Relaxed structures: ScAgO2

In ScAgO2, every Sc atom was replaced by Ga, Y or Au. Each began in the structure of ScAgO2, and the atoms and the lattice relaxed within its symmetry.

ScAgO2 (R-3m), relaxed in r2SCAN (VASP):
{"group": "R-3m", "cell": {"a": 3.213, "c": 18.618}, "sites": [["Ag", "3a", 0, 0, 0], ["O", "6c", 0, 0, 0.1114], ["Sc", "3b", 0, 0, 0.5]]}

ScAgO2 (R-3m), relaxed in mBEEF (VASP):
{"group": "R-3m", "cell": {"a": 3.247, "c": 18.578}, "sites": [["Ag", "3a", 0, 0, 0], ["O", "6c", 0, 0, 0.1115], ["Sc", "3b", 0, 0, 0.5]]}

ScAgO2 (R-3m), relaxed in B3PW91 (VASP):
{"group": "R-3m", "cell": {"a": 3.227, "c": 18.595}, "sites": [["Ag", "3a", 0, 0, 0], ["O", "6c", 0, 0, 0.1118], ["Sc", "3b", 0, 0, 0.5]]}

ScAgO2 (R-3m), relaxed in LDA (SIESTA):
{"group": "R-3m", "cell": {"a": 3.155, "c": 18.331}, "sites": [["Ag", "3a", 0, 0, 0], ["O", "6c", 0, 0, 0.1115], ["Sc", "3b", 0, 0, 0.5]]}

GaAgO2 (R-3m), relaxed in r2SCAN (VASP):
{"group": "R-3m", "cell": {"a": 2.991, "c": 18.633}, "sites": [["Ag", "3a", 0, 0, 0], ["Ga", "3b", 0, 0, 0.5], ["O", "6c", 0, 0, 0.1127]]}

GaAgO2 (R-3m), relaxed in mBEEF (VASP):
{"group": "R-3m", "cell": {"a": 3.008, "c": 18.621}, "sites": [["Ag", "3a", 0, 0, 0], ["Ga", "3b", 0, 0, 0.5], ["O", "6c", 0, 0, 0.113]]}

GaAgO2 (R-3m), relaxed in LDA (SIESTA):
{"group": "R-3m", "cell": {"a": 2.961, "c": 18.429}, "sites": [["Ag", "3a", 0, 0, 0], ["Ga", "3b", 0, 0, 0.5], ["O", "6c", 0, 0, 0.1121]]}

YAgO2 (R-3m), relaxed in r2SCAN (VASP):
{"group": "R-3m", "cell": {"a": 3.503, "c": 18.614}, "sites": [["Ag", "3a", 0, 0, 0], ["O", "6c", 0, 0, 0.1105], ["Y", "3b", 0, 0, 0.5]]}

YAgO2 (R-3m), relaxed in PBEsol (VASP):
{"group": "R-3m", "cell": {"a": 3.488, "c": 18.378}, "sites": [["Ag", "3a", 0, 0, 0], ["O", "6c", 0, 0, 0.1106], ["Y", "3b", 0, 0, 0.5]]}

YAgO2 (R-3m), relaxed in mBEEF (VASP):
{"group": "R-3m", "cell": {"a": 3.526, "c": 18.58}, "sites": [["Ag", "3a", 0, 0, 0], ["O", "6c", 0, 0, 0.1107], ["Y", "3b", 0, 0, 0.5]]}

YAgO2 (R-3m), relaxed in B3PW91 (VASP):
{"group": "R-3m", "cell": {"a": 3.511, "c": 18.631}, "sites": [["Ag", "3a", 0, 0, 0], ["O", "6c", 0, 0, 0.1108], ["Y", "3b", 0, 0, 0.5]]}

YAgO2 (R-3m), relaxed in LDA (SIESTA):
{"group": "R-3m", "cell": {"a": 3.456, "c": 18.316}, "sites": [["Ag", "3a", 0, 0, 0], ["O", "6c", 0, 0, 0.1108], ["Y", "3b", 0, 0, 0.5]]}

AuAgO2 (R-3m), unstable to distortion according to a learned potential, relaxed in PBEsol (VASP):
{"group": "R-3m", "cell": {"a": 3.425, "c": 17.678}, "sites": [["Ag", "3a", 0, 0, 0], ["Au", "3b", 0, 0, 0.5], ["O", "6c", 0, 0, 0.116]]}

AuAgO2 (R-3m), unstable to distortion according to a learned potential, relaxed in mBEEF (VASP):
{"group": "R-3m", "cell": {"a": 3.441, "c": 17.903}, "sites": [["Ag", "3a", 0, 0, 0], ["Au", "3b", 0, 0, 0.5], ["O", "6c", 0, 0, 0.1162]]}

AuAgO2 (R-3m), unstable to distortion according to a learned potential, relaxed in LDA (SIESTA):
{"group": "R-3m", "cell": {"a": 3.389, "c": 17.657}, "sites": [["Ag", "3a", 0, 0, 0], ["Au", "3b", 0, 0, 0.5], ["O", "6c", 0, 0, 0.1153]]}

AuAgO2 (R-3m), held on the lattice of ScAgO2, relaxed in r2SCAN (VASP):
{"group": "R-3m", "cell": {"a": 3.213, "c": 18.618}, "sites": [["Ag", "3a", 0, 0, 0], ["Au", "3b", 0, 0, 0.5], ["O", "6c", 0, 0, 0.11]]}

AuAgO2 (R-3m), held on the lattice of ScAgO2, relaxed in PBEsol (VASP):
{"group": "R-3m", "cell": {"a": 3.195, "c": 18.424}, "sites": [["Ag", "3a", 0, 0, 0], ["Au", "3b", 0, 0, 0.5], ["O", "6c", 0, 0, 0.1098]]}

AuAgO2 (R-3m), held on the lattice of ScAgO2, relaxed in mBEEF (VASP):
{"group": "R-3m", "cell": {"a": 3.247, "c": 18.58}, "sites": [["Ag", "3a", 0, 0, 0], ["Au", "3b", 0, 0, 0.5], ["O", "6c", 0, 0, 0.1117]]}

AuAgO2 (R-3m), held on the lattice of ScAgO2, relaxed in LDA (SIESTA):
{"group": "R-3m", "cell": {"a": 3.154, "c": 18.334}, "sites": [["Ag", "3a", 0, 0, 0], ["Au", "3b", 0, 0, 0.5], ["O", "6c", 0, 0, 0.1087]]}
